Relaxed structures: Sc3SnN2

In Sc3SnN2, every N atom was replaced by C, O or P. Each began in the structure of Sc3SnN2, and the atoms and the lattice relaxed within its symmetry.

Sc3SnN2 (P63/mmc), relaxed in PBEsol (our DFT code):
{"group": "P6_3/mmc", "cell": {"a": 3.228, "c": 19.489}, "sites": [["N", "4f", "1/3", "2/3", 0.568], ["Sc", "2a", 0, 0, 0], ["Sc", "4f", "1/3", "2/3", 0.125], ["Sn", "2b", 0, 0, 0.25]]}

Sc3SnN2 (P63/mmc), relaxed in optB88-vdW (VASP):
{"group": "P6_3/mmc", "cell": {"a": 3.262, "c": 19.595}, "sites": [["N", "4f", "1/3", "2/3", 0.5682], ["Sc", "2a", 0, 0, 0], ["Sc", "4f", "1/3", "2/3", 0.1253], ["Sn", "2b", 0, 0, 0.25]]}

Sc3SnN2 (P63/mmc), relaxed in r2SCAN+D3(BJ) (our DFT code):
{"group": "P6_3/mmc", "cell": {"a": 3.242, "c": 19.485}, "sites": [["N", "4f", "1/3", "2/3", 0.5682], ["Sc", "2a", 0, 0, 0], ["Sc", "4f", "1/3", "2/3", 0.1257], ["Sn", "2b", 0, 0, 0.25]]}

Sc3SnN2 (P63/mmc), relaxed in rMS-RPBEl (VASP):
{"group": "P6_3/mmc", "cell": {"a": 3.28, "c": 19.724}, "sites": [["N", "4f", "1/3", "2/3", 0.5681], ["Sc", "2a", 0, 0, 0], ["Sc", "4f", "1/3", "2/3", 0.126], ["Sn", "2b", 0, 0, 0.25]]}

Sc3SnN2 (P63/mmc), relaxed in HISS (our DFT code):
{"group": "P6_3/mmc", "cell": {"a": 3.246, "c": 19.434}, "sites": [["N", "4f", "1/3", "2/3", 0.5683], ["Sc", "2a", 0, 0, 0], ["Sc", "4f", "1/3", "2/3", 0.1261], ["Sn", "2b", 0, 0, 0.25]]}

Sc3SnN2 (P63/mmc), relaxed in HSE06 (our DFT code):
{"group": "P6_3/mmc", "cell": {"a": 3.251, "c": 19.505}, "sites": [["N", "4f", "1/3", "2/3", 0.5682], ["Sc", "2a", 0, 0, 0], ["Sc", "4f", "1/3", "2/3", 0.1257], ["Sn", "2b", 0, 0, 0.25]]}

Sc3SnN2 (P63/mmc), relaxed in LDA (SIESTA):
{"group": "P6_3/mmc", "cell": {"a": 3.204, "c": 19.348}, "sites": [["N", "4f", "1/3", "2/3", 0.568], ["Sc", "2a", 0, 0, 0], ["Sc", "4f", "1/3", "2/3", 0.125], ["Sn", "2b", 0, 0, 0.25]]}

Sc3SnC2 (P63/mmc), relaxed in PBEsol (our DFT code):
{"group": "P6_3/mmc", "cell": {"a": 3.296, "c": 20.617}, "sites": [["C", "4f", "1/3", "2/3", 0.5687], ["Sc", "2a", 0, 0, 0], ["Sc", "4f", "1/3", "2/3", 0.1234], ["Sn", "2b", 0, 0, 0.25]]}

Sc3SnC2 (P63/mmc), relaxed in r2SCAN+D3(BJ) (our DFT code):
{"group": "P6_3/mmc", "cell": {"a": 3.314, "c": 20.667}, "sites": [["C", "4f", "1/3", "2/3", 0.569], ["Sc", "2a", 0, 0, 0], ["Sc", "4f", "1/3", "2/3", 0.1234], ["Sn", "2b", 0, 0, 0.25]]}

Sc3SnC2 (P63/mmc), relaxed in rMS-RPBEl (VASP):
{"group": "P6_3/mmc", "cell": {"a": 3.351, "c": 20.952}, "sites": [["C", "4f", "1/3", "2/3", 0.5686], ["Sc", "2a", 0, 0, 0], ["Sc", "4f", "1/3", "2/3", 0.1231], ["Sn", "2b", 0, 0, 0.25]]}

Sc3SnC2 (P63/mmc), relaxed in HSE06 (our DFT code):
{"group": "P6_3/mmc", "cell": {"a": 3.33, "c": 20.906}, "sites": [["C", "4f", "1/3", "2/3", 0.5686], ["Sc", "2a", 0, 0, 0], ["Sc", "4f", "1/3", "2/3", 0.1208], ["Sn", "2b", 0, 0, 0.25]]}

Sc3SnC2 (P63/mmc), relaxed in LDA (SIESTA):
{"group": "P6_3/mmc", "cell": {"a": 3.269, "c": 20.429}, "sites": [["C", "4f", "1/3", "2/3", 0.5688], ["Sc", "2a", 0, 0, 0], ["Sc", "4f", "1/3", "2/3", 0.1237], ["Sn", "2b", 0, 0, 0.25]]}

Sc3SnO2 (P63/mmc), relaxed in PBEsol (our DFT code):
{"group": "P6_3/mmc", "cell": {"a": 3.193, "c": 19.492}, "sites": [["O", "4f", "1/3", "2/3", 0.5617], ["Sc", "2a", 0, 0, 0], ["Sc", "4f", "1/3", "2/3", 0.1291], ["Sn", "2b", 0, 0, 0.25]]}

Sc3SnO2 (P63/mmc), relaxed in r2SCAN+D3(BJ) (our DFT code):
{"group": "P6_3/mmc", "cell": {"a": 3.202, "c": 19.571}, "sites": [["O", "4f", "1/3", "2/3", 0.5608], ["Sc", "2a", 0, 0, 0], ["Sc", "4f", "1/3", "2/3", 0.1298], ["Sn", "2b", 0, 0, 0.25]]}

Sc3SnO2 (P63/mmc), relaxed in rMS-RPBEl (VASP):
{"group": "P6_3/mmc", "cell": {"a": 3.239, "c": 19.929}, "sites": [["O", "4f", "1/3", "2/3", 0.5605], ["Sc", "2a", 0, 0, 0], ["Sc", "4f", "1/3", "2/3", 0.1304], ["Sn", "2b", 0, 0, 0.25]]}

Sc3SnO2 (P63/mmc), relaxed in HSE06 (our DFT code):
{"group": "P6_3/mmc", "cell": {"a": 3.211, "c": 19.674}, "sites": [["O", "4f", "1/3", "2/3", 0.5598], ["Sc", "2a", 0, 0, 0], ["Sc", "4f", "1/3", "2/3", 0.1299], ["Sn", "2b", 0, 0, 0.25]]}

Sc3SnO2 (P63/mmc), relaxed in LDA (SIESTA):
{"group": "P6_3/mmc", "cell": {"a": 3.166, "c": 19.307}, "sites": [["O", "4f", "1/3", "2/3", 0.562], ["Sc", "2a", 0, 0, 0], ["Sc", "4f", "1/3", "2/3", 0.1287], ["Sn", "2b", 0, 0, 0.25]]}

Sc3SnP2 (P63/mmc), relaxed in PBEsol (our DFT code):
{"group": "P6_3/mmc", "cell": {"a": 3.663, "c": 20.753}, "sites": [["P", "4f", "1/3", "2/3", 0.5741], ["Sc", "2a", 0, 0, 0], ["Sc", "4f", "1/3", "2/3", 0.142], ["Sn", "2b", 0, 0, 0.25]]}

Sc3SnP2 (P63/mmc), relaxed in optB88-vdW (VASP):
{"group": "P6_3/mmc", "cell": {"a": 3.716, "c": 20.847}, "sites": [["P", "4f", "1/3", "2/3", 0.5746], ["Sc", "2a", 0, 0, 0], ["Sc", "4f", "1/3", "2/3", 0.1427], ["Sn", "2b", 0, 0, 0.25]]}

Sc3SnP2 (P63/mmc), relaxed in r2SCAN+D3(BJ) (our DFT code):
{"group": "P6_3/mmc", "cell": {"a": 3.693, "c": 20.754}, "sites": [["P", "4f", "1/3", "2/3", 0.5746], ["Sc", "2a", 0, 0, 0], ["Sc", "4f", "1/3", "2/3", 0.1429], ["Sn", "2b", 0, 0, 0.25]]}

Sc3SnP2 (P63/mmc), relaxed in rMS-RPBEl (VASP):
{"group": "P6_3/mmc", "cell": {"a": 3.731, "c": 21.054}, "sites": [["P", "4f", "1/3", "2/3", 0.5744], ["Sc", "2a", 0, 0, 0], ["Sc", "4f", "1/3", "2/3", 0.1426], ["Sn", "2b", 0, 0, 0.25]]}

Sc3SnP2 (P63/mmc), relaxed in HISS (our DFT code):
{"group": "P6_3/mmc", "cell": {"a": 3.703, "c": 20.809}, "sites": [["P", "4f", "1/3", "2/3", 0.5745], ["Sc", "2a", 0, 0, 0], ["Sc", "4f", "1/3", "2/3", 0.1426], ["Sn", "2b", 0, 0, 0.25]]}

Sc3SnP2 (P63/mmc), relaxed in HSE06 (our DFT code):
{"group": "P6_3/mmc", "cell": {"a": 3.702, "c": 20.881}, "sites": [["P", "4f", "1/3", "2/3", 0.5743], ["Sc", "2a", 0, 0, 0], ["Sc", "4f", "1/3", "2/3", 0.1421], ["Sn", "2b", 0, 0, 0.25]]}

Sc3SnP2 (P63/mmc), relaxed in LDA (SIESTA):
{"group": "P6_3/mmc", "cell": {"a": 3.631, "c": 20.561}, "sites": [["P", "4f", "1/3", "2/3", 0.5742], ["Sc", "2a", 0, 0, 0], ["Sc", "4f", "1/3", "2/3", 0.1421], ["Sn", "2b", 0, 0, 0.25]]}

Sc3SnO2 (P63/mmc), held on the lattice of Sc3SnN2, relaxed in r2SCAN (our DFT code):
{"group": "P6_3/mmc", "cell": {"a": 3.257, "c": 19.583}, "sites": [["O", "4f", "1/3", "2/3", 0.5603], ["Sc", "2a", 0, 0, 0], ["Sc", "4f", "1/3", "2/3", 0.1293], ["Sn", "2b", 0, 0, 0.25]]}

Sc3SnO2 (P63/mmc), held on the lattice of Sc3SnN2, relaxed in PBEsol (our DFT code):
{"group": "P6_3/mmc", "cell": {"a": 3.228, "c": 19.488}, "sites": [["O", "4f", "1/3", "2/3", 0.5615], ["Sc", "2a", 0, 0, 0], ["Sc", "4f", "1/3", "2/3", 0.1286], ["Sn", "2b", 0, 0, 0.25]]}

Sc3SnO2 (P63/mmc), held on the lattice of Sc3SnN2, relaxed in r2SCAN+D3(BJ) (our DFT code):
{"group": "P6_3/mmc", "cell": {"a": 3.242, "c": 19.485}, "sites": [["O", "4f", "1/3", "2/3", 0.5606], ["Sc", "2a", 0, 0, 0], ["Sc", "4f", "1/3", "2/3", 0.1294], ["Sn", "2b", 0, 0, 0.25]]}

Sc3SnO2 (P63/mmc), held on the lattice of Sc3SnN2, relaxed in rMS-RPBEl (VASP):
{"group": "P6_3/mmc", "cell": {"a": 3.28, "c": 19.725}, "sites": [["O", "4f", "1/3", "2/3", 0.5605], ["Sc", "2a", 0, 0, 0], ["Sc", "4f", "1/3", "2/3", 0.1303], ["Sn", "2b", 0, 0, 0.25]]}

Sc3SnO2 (P63/mmc), held on the lattice of Sc3SnN2, relaxed in HSE06 (our DFT code):
{"group": "P6_3/mmc", "cell": {"a": 3.251, "c": 19.505}, "sites": [["O", "4f", "1/3", "2/3", 0.5596], ["Sc", "2a", 0, 0, 0], ["Sc", "4f", "1/3", "2/3", 0.1296], ["Sn", "2b", 0, 0, 0.25]]}

Sc3SnO2 (P63/mmc), held on the lattice of Sc3SnN2, relaxed in LDA (SIESTA):
{"group": "P6_3/mmc", "cell": {"a": 3.204, "c": 19.348}, "sites": [["O", "4f", "1/3", "2/3", 0.5618], ["Sc", "2a", 0, 0, 0], ["Sc", "4f", "1/3", "2/3", 0.1281], ["Sn", "2b", 0, 0, 0.25]]}
